Relaxed structures: Ti8C3P2N3

The amount of As in Ti8C3P2N3 was varied, by putting it in place of one P atom in cells of 64 and 32 atoms. In each cell the atoms and the lattice relaxed.

Ti8C3P2N3 (P-3m1), relaxed in PBEsol (our DFT code):
{"group": "P-3m1", "cell": {"a": 3.063, "c": 21.202}, "sites": [["C", "1a", 0, 0, 0], ["C", "2d", "1/3", "2/3", 0.8825], ["N", "1b", 0, 0, 0.5], ["N", "2d", "1/3", "2/3", 0.6123], ["P", "2d", "1/3", "2/3", 0.2528], ["Ti", "2c", 0, 0, 0.17], ["Ti", "2c", 0, 0, 0.3347], ["Ti", "2d", "1/3", "2/3", 0.0567], ["Ti", "2d", "1/3", "2/3", 0.4425]]}

Ti8C3P2N3 (P-3m1), relaxed in SOGGA (VASP):
{"group": "P-3m1", "cell": {"a": 3.054, "c": 21.18}, "sites": [["C", "1a", 0, 0, 0], ["C", "2d", "1/3", "2/3", 0.8826], ["N", "1b", 0, 0, 0.5], ["N", "2d", "1/3", "2/3", 0.6123], ["P", "2d", "1/3", "2/3", 0.2527], ["Ti", "2c", 0, 0, 0.17], ["Ti", "2c", 0, 0, 0.3347], ["Ti", "2d", "1/3", "2/3", 0.0568], ["Ti", "2d", "1/3", "2/3", 0.4425]]}

Ti8C3P2N3 (P-3m1), relaxed in r2SCAN+SOC (our DFT code):
{"group": "P-3m1", "cell": {"a": 3.095, "c": 21.277}, "sites": [["C", "1a", 0, 0, 0], ["C", "2d", "1/3", "2/3", 0.8818], ["N", "1b", 0, 0, 0.5], ["N", "2d", "1/3", "2/3", 0.6124], ["P", "2d", "1/3", "2/3", 0.2531], ["Ti", "2c", 0, 0, 0.1704], ["Ti", "2c", 0, 0, 0.3341], ["Ti", "2d", "1/3", "2/3", 0.0568], ["Ti", "2d", "1/3", "2/3", 0.4422]]}

Ti8C3P2N3 (P-3m1), relaxed in HSE06 (our DFT code):
{"group": "P-3m1", "cell": {"a": 3.074, "c": 21.167}, "sites": [["C", "1a", 0, 0, 0], ["C", "2d", "1/3", "2/3", 0.8818], ["N", "1b", 0, 0, 0.5], ["N", "2d", "1/3", "2/3", 0.6122], ["P", "2d", "1/3", "2/3", 0.2531], ["Ti", "2c", 0, 0, 0.1703], ["Ti", "2c", 0, 0, 0.3341], ["Ti", "2d", "1/3", "2/3", 0.0567], ["Ti", "2d", "1/3", "2/3", 0.4419]]}

As substituting for P in Ti8C3P2N3 (P-3m1), 12.5% As, relaxed in r2SCAN (our DFT code):
{"group": "P3m1", "cell": {"a": 6.193, "c": 21.333}, "sites": [["As", "1a", 0, 0, 0.2528], ["C", "1a", 0, 0, 0.8814], ["C", "1b", "1/3", "2/3", 0.9993], ["C", "1c", "2/3", "1/3", 0.1167], ["C", "3d", 0, 0.5, 0.8814], ["C", "3d", 0.1669, 0.3337, 0.1174], ["C", "3d", 0.3333, 0.1666, 0.9993], ["N", "1a", 0, 0, 0.6128], ["N", "1b", "1/3", "2/3", 0.5007], ["N", "1c", "2/3", "1/3", 0.389], ["N", "3d", 0.1668, 0.3335, 0.3884], ["N", "3d", 0.3331, 0.1665, 0.5007], ["N", "3d", 0.5, 0.0001, 0.6128], ["P", "1c", "2/3", "1/3", 0.7469], ["P", "3d", 0.1667, 0.3333, 0.7469], ["P", "3d", 0.5008, 0.0015, 0.2533], ["Ti", "1a", 0, 0, 0.056], ["Ti", "1a", 0, 0, 0.4431], ["Ti", "1b", "1/3", "2/3", 0.17], ["Ti", "1b", "1/3", "2/3", 0.3343], ["Ti", "1b", "1/3", "2/3", 0.6661], ["Ti", "1b", "1/3", "2/3", 0.8294], ["Ti", "1c", "2/3", "1/3", 0.5582], ["Ti", "1c", "2/3", "1/3", 0.9426], ["Ti", "3d", 0.0007, 0.5003, 0.4432], ["Ti", "3d", 0.0007, 0.5004, 0.0559], ["Ti", "3d", 0.1666, 0.3331, 0.5583], ["Ti", "3d", 0.1666, 0.3332, 0.9426], ["Ti", "3d", 0.3333, 0.1667, 0.8294], ["Ti", "3d", 0.3334, 0.1667, 0.6662], ["Ti", "3d", 0.3366, 0.1683, 0.1687], ["Ti", "3d", 0.3378, 0.1689, 0.3359]]}

As substituting for P in Ti8C3P2N3 (P-3m1), 12.5% As, relaxed in PBEsol (our DFT code):
{"group": "P3m1", "cell": {"a": 6.129, "c": 21.261}, "sites": [["As", "1a", 0, 0, 0.2525], ["C", "1a", 0, 0, 0.8821], ["C", "1b", "1/3", "2/3", 0.9992], ["C", "1c", "2/3", "1/3", 0.1159], ["C", "3d", 0, 0.5, 0.8821], ["C", "3d", 0.1668, 0.3337, 0.1167], ["C", "3d", 0.3333, 0.1666, 0.9993], ["N", "1a", 0, 0, 0.6127], ["N", "1b", "1/3", "2/3", 0.5007], ["N", "1c", "2/3", "1/3", 0.3892], ["N", "3d", 0.1668, 0.3336, 0.3885], ["N", "3d", 0.3331, 0.1665, 0.5007], ["N", "3d", 0.5, 0.0001, 0.6127], ["P", "1c", "2/3", "1/3", 0.7472], ["P", "3d", 0.1667, 0.3334, 0.7472], ["P", "3d", 0.5009, 0.0017, 0.253], ["Ti", "1a", 0, 0, 0.0559], ["Ti", "1a", 0, 0, 0.4433], ["Ti", "1b", "1/3", "2/3", 0.1697], ["Ti", "1b", "1/3", "2/3", 0.3349], ["Ti", "1b", "1/3", "2/3", 0.6656], ["Ti", "1b", "1/3", "2/3", 0.8298], ["Ti", "1c", "2/3", "1/3", 0.5581], ["Ti", "1c", "2/3", "1/3", 0.9427], ["Ti", "3d", 0.0007, 0.5003, 0.4434], ["Ti", "3d", 0.0008, 0.5004, 0.0557], ["Ti", "3d", 0.1666, 0.3331, 0.5581], ["Ti", "3d", 0.1666, 0.3332, 0.9427], ["Ti", "3d", 0.3334, 0.1667, 0.8298], ["Ti", "3d", 0.3334, 0.1667, 0.6656], ["Ti", "3d", 0.3367, 0.1684, 0.1682], ["Ti", "3d", 0.3376, 0.1688, 0.3365]]}

As substituting for P in Ti8C3P2N3 (P-3m1), 12.5% As, relaxed in SOGGA (VASP):
{"group": "P3m1", "cell": {"a": 6.111, "c": 21.24}, "sites": [["As", "1a", 0, 0, 0.2524], ["C", "1a", 0, 0, 0.8822], ["C", "1b", "1/3", "2/3", 0.9992], ["C", "1c", "2/3", "1/3", 0.1157], ["C", "3d", 0, 0.5, 0.8822], ["C", "3d", 0.1668, 0.3337, 0.1165], ["C", "3d", 0.3333, 0.1666, 0.9992], ["N", "1a", 0, 0, 0.6127], ["N", "1b", "1/3", "2/3", 0.5007], ["N", "1c", "2/3", "1/3", 0.3893], ["N", "3d", 0.1668, 0.3336, 0.3886], ["N", "3d", 0.3331, 0.1665, 0.5008], ["N", "3d", 0.5, 0.0001, 0.6127], ["P", "1c", "2/3", "1/3", 0.7473], ["P", "3d", 0.1667, 0.3334, 0.7473], ["P", "3d", 0.5009, 0.0019, 0.2529], ["Ti", "1a", 0, 0, 0.0559], ["Ti", "1a", 0, 0, 0.4434], ["Ti", "1b", "1/3", "2/3", 0.1697], ["Ti", "1b", "1/3", "2/3", 0.3348], ["Ti", "1b", "1/3", "2/3", 0.6656], ["Ti", "1b", "1/3", "2/3", 0.8298], ["Ti", "1c", "2/3", "1/3", 0.5581], ["Ti", "1c", "2/3", "1/3", 0.9427], ["Ti", "3d", 0.0007, 0.5004, 0.4434], ["Ti", "3d", 0.0008, 0.5004, 0.0557], ["Ti", "3d", 0.1666, 0.3331, 0.5581], ["Ti", "3d", 0.1666, 0.3332, 0.9426], ["Ti", "3d", 0.3334, 0.1667, 0.8298], ["Ti", "3d", 0.3334, 0.1667, 0.6657], ["Ti", "3d", 0.3368, 0.1684, 0.1682], ["Ti", "3d", 0.3377, 0.1689, 0.3365]]}

As substituting for P in Ti8C3P2N3 (P-3m1), 12.5% As, relaxed in r2SCAN+SOC (our DFT code):
{"group": "P3m1", "cell": {"a": 6.192, "c": 21.334}, "sites": [["As", "1a", 0, 0, 0.2528], ["C", "1a", 0, 0, 0.8814], ["C", "1b", "1/3", "2/3", 0.9993], ["C", "1c", "2/3", "1/3", 0.1167], ["C", "3d", 0, 0.5, 0.8814], ["C", "3d", 0.1669, 0.3337, 0.1174], ["C", "3d", 0.3333, 0.1666, 0.9993], ["N", "1a", 0, 0, 0.6128], ["N", "1b", "1/3", "2/3", 0.5007], ["N", "1c", "2/3", "1/3", 0.389], ["N", "3d", 0.1668, 0.3335, 0.3884], ["N", "3d", 0.3331, 0.1665, 0.5007], ["N", "3d", 0.5, 0.0001, 0.6128], ["P", "1c", "2/3", "1/3", 0.7469], ["P", "3d", 0.1667, 0.3333, 0.7469], ["P", "3d", 0.5008, 0.0015, 0.2533], ["Ti", "1a", 0, 0, 0.056], ["Ti", "1a", 0, 0, 0.4431], ["Ti", "1b", "1/3", "2/3", 0.17], ["Ti", "1b", "1/3", "2/3", 0.3343], ["Ti", "1b", "1/3", "2/3", 0.6661], ["Ti", "1b", "1/3", "2/3", 0.8294], ["Ti", "1c", "2/3", "1/3", 0.5582], ["Ti", "1c", "2/3", "1/3", 0.9427], ["Ti", "3d", 0.0006, 0.5003, 0.4431], ["Ti", "3d", 0.0007, 0.5004, 0.0558], ["Ti", "3d", 0.1666, 0.3331, 0.5583], ["Ti", "3d", 0.1666, 0.3332, 0.9426], ["Ti", "3d", 0.3333, 0.1667, 0.8294], ["Ti", "3d", 0.3334, 0.1667, 0.6662], ["Ti", "3d", 0.3366, 0.1683, 0.1687], ["Ti", "3d", 0.3378, 0.1689, 0.3359]]}

As substituting for P in Ti8C3P2N3 (P-3m1), 12.5% As, relaxed in HSE06 (our DFT code):
{"group": "P3m1", "cell": {"a": 6.15, "c": 21.232}, "sites": [["As", "1a", 0, 0, 0.2527], ["C", "1a", 0, 0, 0.8815], ["C", "1b", "1/3", "2/3", 0.9993], ["C", "1c", "2/3", "1/3", 0.1166], ["C", "3d", 0, 0.5, 0.8815], ["C", "3d", 0.1669, 0.3337, 0.1173], ["C", "3d", 0.3333, 0.1666, 0.9993], ["N", "1a", 0, 0, 0.6126], ["N", "1b", "1/3", "2/3", 0.5007], ["N", "1c", "2/3", "1/3", 0.3893], ["N", "3d", 0.1668, 0.3335, 0.3886], ["N", "3d", 0.333, 0.1665, 0.5007], ["N", "3d", 0.5, 0.0001, 0.6126], ["P", "1c", "2/3", "1/3", 0.747], ["P", "3d", 0.1667, 0.3333, 0.747], ["P", "3d", 0.5007, 0.0015, 0.2532], ["Ti", "1a", 0, 0, 0.056], ["Ti", "1a", 0, 0, 0.4429], ["Ti", "1b", "1/3", "2/3", 0.17], ["Ti", "1b", "1/3", "2/3", 0.3345], ["Ti", "1b", "1/3", "2/3", 0.6659], ["Ti", "1b", "1/3", "2/3", 0.8294], ["Ti", "1c", "2/3", "1/3", 0.5585], ["Ti", "1c", "2/3", "1/3", 0.9427], ["Ti", "3d", 0.0005, 0.5002, 0.4428], ["Ti", "3d", 0.0008, 0.5004, 0.0558], ["Ti", "3d", 0.1666, 0.3331, 0.5585], ["Ti", "3d", 0.1666, 0.3332, 0.9426], ["Ti", "3d", 0.3333, 0.1667, 0.6659], ["Ti", "3d", 0.3333, 0.1667, 0.8294], ["Ti", "3d", 0.3366, 0.1683, 0.1687], ["Ti", "3d", 0.3378, 0.1689, 0.3361]]}

As substituting for P in Ti8C3P2N3 (P-3m1), 25% As, relaxed in r2SCAN (our DFT code):
32
Lattice="3.0979 0 0 -1.5489 2.6828 0 0 0 42.7814" pbc="T T T"
Ti 0 1.789 1.109
C 1.549 0.894 2.425
Ti 0 0 3.515
As 0 1.789 5.415
Ti 0 0 7.284
N 1.549 0.894 8.392
Ti 0 1.789 9.562
N 0 0 10.789
Ti 1.549 0.894 12.016
N 0 1.789 13.179
Ti 0 0 14.315
P 1.549 0.894 16.04
Ti 0 0 17.8
C 0 1.789 18.909
Ti 1.549 0.894 20.215
C 0 0 21.423
Ti 0 1.789 22.631
C 1.549 0.894 23.938
Ti 0 0 25.046
P 0 1.789 26.805
Ti 0 0 28.526
N 1.549 0.894 29.665
Ti 0 1.789 30.826
N 0 0 32.054
Ti 1.549 0.894 33.283
N 0 1.789 34.444
Ti 0 0 35.583
P 1.549 0.894 37.304
Ti 0 0 39.063
C 0 1.789 40.172
Ti 1.549 0.894 41.477
C 0 0 42.687

As substituting for P in Ti8C3P2N3 (P-3m1), 25% As, relaxed in PBEsol (our DFT code):
32
Lattice="3.0644 0 0 -1.5322 2.6539 0 0 0 42.6877" pbc="T T T"
Ti 0 1.769 1.088
C 1.532 0.885 2.387
Ti 0 0 3.479
As 0 1.769 5.393
Ti 0 0 7.297
N 1.532 0.885 8.393
Ti 0 1.769 9.563
N 0 0 10.78
Ti 1.532 0.885 12
N 0 1.769 13.162
Ti 0 0 14.283
P 1.532 0.885 16.022
Ti 0 0 17.778
C 0 1.769 18.89
Ti 1.532 0.885 20.179
C 0 0 21.381
Ti 0 1.769 22.584
C 1.532 0.885 23.872
Ti 0 0 24.985
P 0 1.769 26.74
Ti 0 0 28.476
N 1.532 0.885 29.599
Ti 0 1.769 30.76
N 0 0 31.98
Ti 1.532 0.885 33.199
N 0 1.769 34.36
Ti 0 0 35.483
P 1.532 0.885 37.219
Ti 0 0 38.974
C 0 1.769 40.087
Ti 1.532 0.885 41.374
C 0 0 42.578

As substituting for P in Ti8C3P2N3 (P-3m1), 25% As, relaxed in SOGGA (VASP):
32
Lattice="3.0556 0 0 -1.5278 2.6462 0 0 0 42.6566" pbc="T T T"
Ti 0 1.764 1.082
C 1.528 0.882 2.376
Ti 0 0 3.471
As 0 1.764 5.387
Ti 0 0 7.295
N 1.528 0.882 8.393
Ti 0 1.764 9.562
N 0 0 10.777
Ti 1.528 0.882 11.995
N 0 1.764 13.156
Ti 0 0 14.278
P 1.528 0.882 16.015
Ti 0 0 17.768
C 0 1.764 18.882
Ti 1.528 0.882 20.166
C 0 0 21.368
Ti 0 1.764 22.569
C 1.528 0.882 23.853
Ti 0 0 24.967
P 0 1.764 26.719
Ti 0 0 28.454
N 1.528 0.882 29.577
Ti 0 1.764 30.737
N 0 0 31.955
Ti 1.528 0.882 33.173
N 0 1.764 34.332
Ti 0 0 35.455
P 1.528 0.882 37.191
Ti 0 0 38.942
C 0 1.764 40.057
Ti 1.528 0.882 41.339
C 0 0 42.542

As substituting for P in Ti8C3P2N3 (P-3m1), 25% As, relaxed in r2SCAN+SOC (our DFT code):
32
Lattice="3.0977 0 0 -1.5488 2.6827 0 0 0 42.7846" pbc="T T T"
Ti 0 1.788 1.108
C 1.549 0.894 2.425
Ti 0 0 3.515
As 0 1.788 5.415
Ti 0 0 7.285
N 1.549 0.894 8.393
Ti 0 1.788 9.563
N 0 0 10.79
Ti 1.549 0.894 12.018
N 0 1.788 13.181
Ti 0 0 14.317
P 1.549 0.894 16.042
Ti 0 0 17.801
C 0 1.788 18.91
Ti 1.549 0.894 20.217
C 0 0 21.425
Ti 0 1.788 22.633
C 1.549 0.894 23.939
Ti 0 0 25.048
P 0 1.788 26.807
Ti 0 0 28.528
N 1.549 0.894 29.667
Ti 0 1.788 30.828
N 0 0 32.057
Ti 1.549 0.894 33.286
N 0 1.788 34.447
Ti 0 0 35.585
P 1.549 0.894 37.307
Ti 0 0 39.066
C 0 1.788 40.175
Ti 1.549 0.894 41.48
C 0 0 42.69

As substituting for P in Ti8C3P2N3 (P-3m1), 25% As, relaxed in HSE06 (our DFT code):
32
Lattice="3.0779 0 0 -1.5389 2.6655 0 0 0 42.5536" pbc="T T T"
Ti 0 1.777 1.105
C 1.539 0.889 2.414
Ti 0 0 3.5
As 0 1.777 5.387
Ti 0 0 7.244
N 1.539 0.889 8.351
Ti 0 1.777 9.5
N 0 0 10.731
Ti 1.539 0.889 11.957
N 0 1.777 13.103
Ti 0 0 14.238
P 1.539 0.889 15.955
Ti 0 0 17.705
C 0 1.777 18.807
Ti 1.539 0.889 20.107
C 0 0 21.308
Ti 0 1.777 22.508
C 1.539 0.889 23.808
Ti 0 0 24.91
P 0 1.777 26.661
Ti 0 0 28.375
N 1.539 0.889 29.51
Ti 0 1.777 30.655
N 0 0 31.884
Ti 1.539 0.889 33.113
N 0 1.777 34.258
Ti 0 0 35.393
P 1.539 0.889 37.108
Ti 0 0 38.858
C 0 1.777 39.961
Ti 1.539 0.889 41.259
C 0 0 42.462
